Crystal record: Hf4NiSi (P4/mcc)

The starting structure is a calculated one from the Alexandria database (agm002187831).

The geometry is from r2SCAN (our DFT code, 500 eV cutoff) under symmetry constraints. Single-point runs followed with the hybrid HSE06 (our DFT code). Values from PBEsol (our DFT code) follow a separate relaxation.

Computing times, on virtual CPUs of a shared AMD EPYC server
Method | k-points | One run
r2SCAN (our DFT code) | 5×5×6 | 89 s on 1 CPU
r2SCAN (VASP) | 5×5×6 | not given
PBEsol (our DFT code) | 5×5×6 | 64 s on 1 CPU
r2SCAN (our DFT code, second run) | 5×5×6 | 2.3 min on 2 CPUs
r2SCAN-L (VASP) | 5×5×6 | not given
rMS-RPBEl (VASP) | 5×5×6 | not given
HSE06 (our DFT code) | 5×5×6 | 65 s on 8 CPUs
One run is the wall time to compute the 12-atom cell from scratch, at fixed geometry with those k-points, plus any analysis of its bands, orbitals and charges, which differs between methods.

The properties listed below are for a state with no moment on Ni. HSE06 tends to make a metal's bands too wide and its moments too large, so a GGA is often nearer to measurement. The density of states is a broadened average over interpolated bands, and can be 20% or more from the value at the Fermi level itself.

Method | Formation energy (eV/atom) | Volume per atom (Å³) | Bulk modulus (GPa) | Density of states within 0.4 eV of E_F (states/eV per atom)
r2SCAN | −0.523 | 18.21 | n/a | 0.88
HSE06 | n/a | n/a | n/a | 0.68
PBEsol | −0.542 | 17.81 | 144 | 0.94

It has no band gap in r2SCAN, and the states at the Fermi level are mainly Hf d. It has none in HSE06 either.

At 0 K, PBEsol finds no imaginary vibration at the zone centre.

The crystal is tetragonal (P4/mcc). Its primitive cell in JSON:
{"lattice_angstrom": [[6.4769, 0.0, 0.0], [0.0, 6.4769, 0.0], [0.0, 0.0, 5.21]], "species": ["Si", "Si", "Ni", "Ni", "Hf", "Hf", "Hf", "Hf", "Hf", "Hf", "Hf", "Hf"], "fractional": [[0.5, 0.5, 0.25], [0.5, 0.5, 0.75], [0.0, 0.0, 0.25], [0.0, 0.0, 0.75], [0.1558, 0.3354, 0.0], [0.8442, 0.6646, 0.0], [0.6646, 0.1558, 0.0], [0.3354, 0.8442, 0.0], [0.1558, 0.6646, 0.5], [0.8442, 0.3354, 0.5], [0.6646, 0.8442, 0.5], [0.3354, 0.1558, 0.5]]}